Relaxed structures: Mo4Ag3

In Mo4Ag3, every Ag atom was replaced by Al or Cu. Each began in the structure of Mo4Ag3, and the atoms and the lattice relaxed within its symmetry.

Mo4Ag3 (Fmmm), relaxed in PBEsol:
{"group": "Fmmm", "cell": {"a": 3.233, "b": 4.178, "c": 32.677}, "sites": [["Ag", "4a", 0, 0, 0], ["Ag", "8i", 0, 0, 0.1439], ["Mo", "8i", 0, 0, 0.2839], ["Mo", "8i", 0, 0, 0.4282]]}

Mo4Ag3 (Fmmm), relaxed in HSE06:
{"group": "Fmmm", "cell": {"a": 3.172, "b": 4.254, "c": 33.376}, "sites": [["Ag", "4a", 0, 0, 0], ["Ag", "8i", 0, 0, 0.1443], ["Mo", "8i", 0, 0, 0.2831], ["Mo", "8i", 0, 0, 0.4279]]}

Mo4Ag3 (Fmmm), relaxed in HISS:
{"group": "Fmmm", "cell": {"a": 3.16, "b": 4.252, "c": 33.391}, "sites": [["Ag", "4a", 0, 0, 0], ["Ag", "8i", 0, 0, 0.1445], ["Mo", "8i", 0, 0, 0.283], ["Mo", "8i", 0, 0, 0.4278]]}

Mo4Al3 (Fmmm), relaxed in PBEsol:
{"group": "Fmmm", "cell": {"a": 3.205, "b": 4.37, "c": 30.012}, "sites": [["Al", "4a", 0, 0, 0], ["Al", "8i", 0, 0, 0.1422], ["Mo", "8i", 0, 0, 0.2862], ["Mo", "8i", 0, 0, 0.4289]]}

Mo4Al3 (Fmmm), relaxed in HSE06:
{"group": "Fmmm", "cell": {"a": 3.213, "b": 4.373, "c": 30.002}, "sites": [["Al", "4a", 0, 0, 0], ["Al", "8i", 0, 0, 0.1423], ["Mo", "8i", 0, 0, 0.2861], ["Mo", "8i", 0, 0, 0.4288]]}

Mo4Al3 (Fmmm), relaxed in HISS:
{"group": "Fmmm", "cell": {"a": 3.212, "b": 4.356, "c": 29.928}, "sites": [["Al", "4a", 0, 0, 0], ["Al", "8i", 0, 0, 0.1425], ["Mo", "8i", 0, 0, 0.2862], ["Mo", "8i", 0, 0, 0.4287]]}

Mo4Cu3 (Fmmm), relaxed in PBEsol:
{"group": "Fmmm", "cell": {"a": 3.43, "b": 3.836, "c": 29.086}, "sites": [["Cu", "4a", 0, 0, 0], ["Cu", "8i", 0, 0, 0.1407], ["Mo", "8i", 0, 0, 0.2896], ["Mo", "8i", 0, 0, 0.4297]]}

Mo4Cu3 (Fmmm), relaxed in HSE06:
{"group": "Fmmm", "cell": {"a": 3.311, "b": 3.94, "c": 29.888}, "sites": [["Cu", "4a", 0, 0, 0], ["Cu", "8i", 0, 0, 0.1414], ["Mo", "8i", 0, 0, 0.2883], ["Mo", "8i", 0, 0, 0.4293]]}

Mo4Cu3 (Fmmm), relaxed in HISS (doubtful: it relaxed to a cell whose proportions differ from the given one's by over 8%):
{"group": "Fmmm", "cell": {"a": 3.205, "b": 4.008, "c": 30.282}, "sites": [["Cu", "4a", 0, 0, 0], ["Cu", "8i", 0, 0, 0.1417], ["Mo", "8i", 0, 0, 0.2878], ["Mo", "8i", 0, 0, 0.4292]]}

Mo4Cu3 (Fmmm), held on the lattice of Mo4Ag3, relaxed in r2SCAN:
{"group": "Fmmm", "cell": {"a": 3.218, "b": 4.236, "c": 33.203}, "sites": [["Cu", "4a", 0, 0, 0], ["Cu", "8i", 0, 0, 0.1425], ["Mo", "8i", 0, 0, 0.2862], ["Mo", "8i", 0, 0, 0.429]]}

Mo4Cu3 (Fmmm), held on the lattice of Mo4Ag3, relaxed in PBEsol:
{"group": "Fmmm", "cell": {"a": 3.233, "b": 4.178, "c": 32.676}, "sites": [["Cu", "4a", 0, 0, 0], ["Cu", "8i", 0, 0, 0.1423], ["Mo", "8i", 0, 0, 0.2866], ["Mo", "8i", 0, 0, 0.429]]}

Mo4Cu3 (Fmmm), held on the lattice of Mo4Ag3, relaxed in HSE06:
{"group": "Fmmm", "cell": {"a": 3.172, "b": 4.254, "c": 33.374}, "sites": [["Cu", "4a", 0, 0, 0], ["Cu", "8i", 0, 0, 0.1431], ["Mo", "8i", 0, 0, 0.2853], ["Mo", "8i", 0, 0, 0.4285]]}

Mo4Cu3 (Fmmm), held on the lattice of Mo4Ag3, relaxed in HISS:
{"group": "Fmmm", "cell": {"a": 3.16, "b": 4.252, "c": 33.39}, "sites": [["Cu", "4a", 0, 0, 0], ["Cu", "8i", 0, 0, 0.1435], ["Mo", "8i", 0, 0, 0.2851], ["Mo", "8i", 0, 0, 0.428]]}
